Relaxed structures: LaNi2Al3

One point defect at a time was put into LaNi2Al3: Ni vacancy; Al-on-Ni antisite. The perfect cell has 54 atoms. Its lattice was held, and the atoms relaxed.

LaNi2Al3 (P6/mmm), relaxed in r2SCAN+rVV10:
{"group": "P6/mmm", "cell": {"a": 5.363, "c": 4.023}, "sites": [["Al", "3g", 0, 0.5, 0.5], ["La", "1a", 0, 0, 0], ["Ni", "2c", "1/3", "2/3", 0]]}

A neutral Ni vacancy in LaNi2Al3 (P6/mmm), 54-atom cell, relaxed in r2SCAN:
{"group": "P-62m", "cell": {"a": 9.316, "c": 12.093}, "sites": [["Al", "3g", 0, 0.1673, 0.5], ["Al", "6i", 0, 0.1692, 0.1693], ["Al", "6k", 0.1668, 0.5002, 0.5], ["Al", "12l", 0.1662, 0.5009, 0.1658], ["La", "3f", 0, 0.6742, 0], ["La", "6i", 0, 0.6672, 0.3324], ["Ni", "2c", "1/3", "2/3", 0], ["Ni", "2e", 0, 0, 0.3339], ["Ni", "3f", 0, 0.3399, 0], ["Ni", "4h", "1/3", "2/3", 0.3331], ["Ni", "6i", 0, 0.337, 0.3337]]}

A neutral Ni vacancy in LaNi2Al3 (P6/mmm), 54-atom cell, relaxed in PBEsol:
{"group": "P-62m", "cell": {"a": 9.265, "c": 12.004}, "sites": [["Al", "3g", 0, 0.8328, 0.5], ["Al", "6i", 0, 0.8314, 0.1677], ["Al", "6k", 0.1668, 0.6666, 0.5], ["Al", "12l", 0.1663, 0.6655, 0.166], ["La", "3f", 0, 0.327, 0], ["La", "6i", 0, 0.3325, 0.3323], ["Ni", "2c", "1/3", "2/3", 0], ["Ni", "2e", 0, 0, 0.3333], ["Ni", "3f", 0, 0.6595, 0], ["Ni", "4h", "1/3", "2/3", 0.3332], ["Ni", "6i", 0, 0.6635, 0.3335]]}

A neutral Ni vacancy in LaNi2Al3 (P6/mmm), 54-atom cell, relaxed in r2SCAN+rVV10:
{"group": "P-62m", "cell": {"a": 9.289, "c": 12.069}, "sites": [["Al", "3g", 0, 0.1673, 0.5], ["Al", "6i", 0, 0.169, 0.169], ["Al", "6k", 0.1667, 0.5002, 0.5], ["Al", "12l", 0.1662, 0.5009, 0.1658], ["La", "3f", 0, 0.6741, 0], ["La", "6i", 0, 0.6673, 0.3324], ["Ni", "2c", "1/3", "2/3", 0], ["Ni", "2e", 0, 0, 0.3339], ["Ni", "3f", 0, 0.3402, 0], ["Ni", "4h", "1/3", "2/3", 0.3331], ["Ni", "6i", 0, 0.3369, 0.3337]]}

A neutral Al-on-Ni antisite in LaNi2Al3 (P6/mmm), 54-atom cell, relaxed in r2SCAN:
{"group": "P-62m", "cell": {"a": 9.316, "c": 12.093}, "sites": [["Al", "1a", 0, 0, 0], ["Al", "3g", 0, 0.1673, 0.5], ["Al", "6i", 0, 0.1698, 0.1779], ["Al", "6k", 0.1672, 0.5005, 0.5], ["Al", "12l", 0.1669, 0.5003, 0.1664], ["La", "3f", 0, 0.6599, 0], ["La", "6i", 0, 0.6651, 0.3335], ["Ni", "2c", "1/3", "2/3", 0], ["Ni", "2e", 0, 0, 0.3363], ["Ni", "3f", 0, 0.315, 0], ["Ni", "4h", "1/3", "2/3", 0.3338], ["Ni", "6i", 0, 0.3377, 0.3348]]}

A neutral Al-on-Ni antisite in LaNi2Al3 (P6/mmm), 54-atom cell, relaxed in PBEsol:
{"group": "P-62m", "cell": {"a": 9.265, "c": 12.004}, "sites": [["Al", "1a", 0, 0, 0], ["Al", "3g", 0, 0.8325, 0.5], ["Al", "6i", 0, 0.8302, 0.1784], ["Al", "6k", 0.1673, 0.6668, 0.5], ["Al", "12l", 0.1669, 0.6667, 0.1662], ["La", "3f", 0, 0.3396, 0], ["La", "6i", 0, 0.3346, 0.3336], ["Ni", "2c", "1/3", "2/3", 0], ["Ni", "2e", 0, 0, 0.3367], ["Ni", "3f", 0, 0.6838, 0], ["Ni", "4h", "1/3", "2/3", 0.3336], ["Ni", "6i", 0, 0.6609, 0.3348]]}

A neutral Al-on-Ni antisite in LaNi2Al3 (P6/mmm), 54-atom cell, relaxed in r2SCAN+rVV10:
{"group": "P-62m", "cell": {"a": 9.289, "c": 12.069}, "sites": [["Al", "1a", 0, 0, 0], ["Al", "3g", 0, 0.1673, 0.5], ["Al", "6i", 0, 0.1698, 0.1778], ["Al", "6k", 0.1673, 0.5005, 0.5], ["Al", "12l", 0.1669, 0.5003, 0.1664], ["La", "3f", 0, 0.66, 0], ["La", "6i", 0, 0.6652, 0.3335], ["Ni", "2c", "1/3", "2/3", 0], ["Ni", "2e", 0, 0, 0.3364], ["Ni", "3f", 0, 0.3157, 0], ["Ni", "4h", "1/3", "2/3", 0.3337], ["Ni", "6i", 0, 0.3379, 0.3348]]}
